Crystal record: H12CuGeN2O6 (P-1)

H12CuGeN2O6 was modelled from H12CuSnN2O6 (P-1) by replacing Sn by Ge.

How was it computed?
We optimised the atoms and lattice with plane-wave r2SCAN+D3(BJ) in VASP, keeping the symmetry. We then ran the hybrid HSE06 (VASP) on the result. For comparison we relaxed it with rev-vdW-DF2 (VASP).

Computing times, on virtual CPUs of a shared Intel Xeon server
Method | k-points | One run
r2SCAN+D3(BJ) (VASP) | 5×4×3 | not given
r2SCAN+D3(BJ) (GPAW) | 5×4×3 | 9.1 min on 6 CPUs
rev-vdW-DF2 (VASP) | 5×4×3 | not given
r2SCAN (GPAW) | 5×4×3 | 6.5 min on 8 CPUs
HSE06 (VASP) | 3×2×2 | not given
One run is the wall time to compute the 22-atom cell from scratch, at fixed geometry with those k-points, plus any analysis of its bands, orbitals and charges, which differs between methods.

The spins were started parallel, and another order may lie lower.

Where are the atoms?
data_H12CuGeN2O6
_symmetry_space_group_name_H-M 'P-1'
_symmetry_Int_Tables_number 2
_cell_length_a 4.66
_cell_length_b 5.342
_cell_length_c 6.44
_cell_angle_alpha 107.4
_cell_angle_beta 92.43
_cell_angle_gamma 92.07
loop_
_atom_site_label
_atom_site_fract_x
_atom_site_fract_y
_atom_site_fract_z
H1 0.6042 0.0205 0.2323
H2 0.2132 0.6487 0.1125
H3 0.4162 0.2793 0.042
H4 0.1916 0.4873 0.6519
H5 0.457 0.2892 0.6202
H6 0.2873 0.3371 0.4037
N1 0.2612 0.3139 0.5548
O1 0.7976 0.1076 0.265
O2 0.2719 0.8352 0.1368
O3 0.2281 0.314 0.1041
Cu1 0 0 0.5
Ge1 0 0 0

What is known of its stability?
At 0 K, the machine-learned potential SevenNet-0+D3(BJ) finds no imaginary vibration at the zone centre.

What does the calculation predict?
Property | r2SCAN+D3(BJ) | HSE06 | rev-vdW-DF2
Band gap (eV) | 1.57 | 3.94 | 0.65
Formation energy (eV/atom) | −0.930 | n/a | −0.875
Spin moment per atom (μB) | 0.05 | 0.05 | 0.05
Volume per atom (Å³) | 6.94 | n/a | 7.17

In r2SCAN+D3(BJ) the valence edge is mainly Cu d and O p; the conduction edge is mainly Cu d.